Relaxed structures: TiNiAs

Films of TiNiAs were cut with (001) or (100) faces. Each has the bulk's composition, and bare surfaces. The in-plane lattice was held at the bulk's, and all atoms relaxed.

TiNiAs (Pnma), relaxed in r2SCAN (VASP):
{"group": "Pnma", "cell": {"a": 6.219, "b": 3.702, "c": 7.105}, "sites": [["As", "4c", 0.2314, 0.75, 0.6211], ["Ni", "4c", 0.1487, 0.25, 0.4349], ["Ti", "4c", 0.0246, 0.25, 0.8222]]}

TiNiAs (Pnma), relaxed in PBEsol (Quantum ESPRESSO):
{"group": "Pnma", "cell": {"a": 6.162, "b": 3.693, "c": 7.082}, "sites": [["As", "4c", 0.234, 0.75, 0.622], ["Ni", "4c", 0.1477, 0.25, 0.4365], ["Ti", "4c", 0.0257, 0.25, 0.8215]]}

The (001) surface of TiNiAs (Pnma), 10.6 Å film, relaxed in r2SCAN (VASP):
18
Lattice="6.2195 0 0 0 3.7026 0 0 0 22.5945" pbc="T T F"
Ti 2.994 2.777 6.638
As 4.869 0.926 6.661
Ni 0.952 0.926 7.336
Ni 5.305 2.777 8.134
As 1.445 2.777 8.657
Ti 3.338 0.926 8.907
Ti 0.166 0.926 10.031
As 4.567 2.777 10.401
Ni 2.218 2.777 10.874
Ni 4.001 0.926 11.721
As 1.652 0.926 12.194
Ti 6.054 2.777 12.564
Ti 2.881 2.777 13.688
As 4.775 0.926 13.937
Ni 0.914 0.926 14.46
Ni 5.268 2.777 15.259
As 1.35 2.777 15.934
Ti 3.226 0.926 15.957

The (001) surface of TiNiAs (Pnma), 10.6 Å film, relaxed in PBEsol (Quantum ESPRESSO):
18
Lattice="6.1616 0 0 0 3.6927 0 0 0 22.5945" pbc="T T F"
As 4.822 0.923 6.67
Ti 2.957 2.77 6.666
Ni 0.939 0.923 7.356
Ni 5.256 2.77 8.139
As 1.441 2.77 8.676
Ti 3.314 0.923 8.919
Ti 0.17 0.923 10.033
As 4.537 2.77 10.396
Ni 2.2 2.77 10.887
Ni 3.962 0.923 11.707
As 1.625 0.923 12.199
Ti 5.991 2.77 12.562
Ti 2.847 2.77 13.676
As 4.721 0.923 13.918
Ni 0.905 0.923 14.456
Ni 5.223 2.77 15.239
Ti 3.205 0.923 15.929
As 1.34 2.77 15.925

The (100) surface of TiNiAs (Pnma), 12.3 Å film, relaxed in r2SCAN (VASP):
24
Lattice="3.7026 0 0 0 7.1049 0 0 0 25.0079" pbc="T T F"
Ti 0.926 4.847 6.889
Ni 0.926 0.435 7.514
As 2.777 6.292 7.587
As 0.926 2.621 7.797
Ni 2.777 3.909 8.556
Ti 2.777 1.276 9.229
Ti 0.926 5.799 9.535
Ni 0.926 3.095 10.27
As 2.777 4.428 10.869
As 0.926 0.858 11.03
Ni 2.777 6.665 11.625
Ti 2.777 2.287 12.327
Ti 0.926 4.818 12.681
Ni 0.926 0.44 13.383
As 2.777 6.247 13.978
As 0.926 2.677 14.139
Ni 2.777 4.01 14.738
Ti 2.777 1.306 15.473
Ti 0.926 5.828 15.779
Ni 0.926 3.196 16.452
As 2.777 4.484 17.211
As 0.926 0.813 17.421
Ni 2.777 6.67 17.494
Ti 2.777 2.258 18.119

The (100) surface of TiNiAs (Pnma), 12.3 Å film, relaxed in PBEsol (Quantum ESPRESSO):
24
Lattice="3.6927 0 0 0 7.0819 0 0 0 25.0079" pbc="T T F"
Ti 0.923 4.84 6.894
Ni 0.923 0.423 7.561
As 2.77 6.232 7.676
As 0.923 2.62 7.818
Ni 2.77 3.9 8.582
Ti 2.77 1.271 9.254
Ti 0.923 5.778 9.587
Ni 0.923 3.094 10.277
As 2.77 4.41 10.895
As 0.923 0.861 11.035
Ni 2.77 6.643 11.629
Ti 2.77 2.272 12.324
Ti 0.923 4.81 12.684
Ni 0.923 0.439 13.379
As 2.77 6.221 13.972
As 0.923 2.672 14.113
Ni 2.77 3.988 14.731
Ti 2.77 1.303 15.421
Ti 0.923 5.811 15.754
Ni 0.923 3.182 16.426
As 2.77 4.462 17.19
As 0.923 0.85 17.331
Ni 2.77 6.659 17.446
Ti 2.77 2.242 18.114
